Relaxed structures: Cu2ZrP2

Films of Cu2ZrP2 with (0001) faces were cut to different thicknesses. Each has the bulk's composition, and bare surfaces. Indices refer to the conventional cell of the ordered crystal (P-3m1). The in-plane lattice was held at the bulk's, and all atoms relaxed.

The (0001) surface of Cu2ZrP2 (P-3m1), 18.3 Å film, relaxed in PBEsol (Quantum ESPRESSO):
15
Lattice="3.7729 0 0 -1.8865 3.2675 0 0 0 29.5622" pbc="T T F"
Cu 1.886 1.089 6.851
P 0 2.178 7.077
Zr 0 0 8.702
P 1.886 1.089 10.226
Cu 0 2.178 10.875
Cu 1.886 1.089 12.599
P 0 2.178 13.243
Zr 0 0 14.781
P 1.886 1.089 16.32
Cu 0 2.178 16.963
Cu 1.886 1.089 18.687
P 0 2.178 19.336
Zr 0 0 20.86
P 1.886 1.089 22.485
Cu 0 2.178 22.712
